Crystal record: TaPO (P21/c)

TaPO was derived from TaNO (P21/c) by replacing N by P.

Method
PBEsol: plane-wave DFT (VASP), gave the structure
MACE-MPA-0: machine-learned potential, relaxed for itself

Computing times, on virtual CPUs of a shared server
Method | k-points | One run
PBEsol (VASP) | 6×6×6 | 4.6 min on 2 CPUs
MACE-MPA-0 | n/a | under 1 s on 1 CPU
One run is the wall time to compute the 12-atom cell from scratch, at fixed geometry with those k-points, plus any analysis of its bands, orbitals and charges, which differs between methods.

The cell's proportions changed by 25% as it relaxed. The density of states is a broadened average over interpolated bands, and can be 20% or more from the value at the Fermi level itself. The formation energy's elemental references include orthorhombic P.

Structure
{"space_group": "P21/c (No. 14)", "abc_angstrom": [6.003, 5.63, 5.024], "angles": [90, 99.12, 90], "sites": [["P", "4e", 0.5711, 0.2601, 0.0119], ["O", "4e", 0.0397, 0.3605, 0.3084], ["Ta", "4e", 0.2249, 0.0924, 0.1955]]}

Properties
Formation energy (eV/atom): PBEsol gives −1.455, MACE-MPA-0 gives −1.524
Volume per atom (Å³): PBEsol gives 13.97, MACE-MPA-0 gives 14.40
Bulk modulus (GPa): MACE-MPA-0 gives 115
Density of states within 0.4 eV of E_F (states/eV per atom): PBEsol gives 0.38

It has no band gap in PBEsol, and the states at the Fermi level are mainly Ta d.

Stability
At 0 K, MACE-MPA-0 finds no imaginary vibration in a supercell of 24 atoms.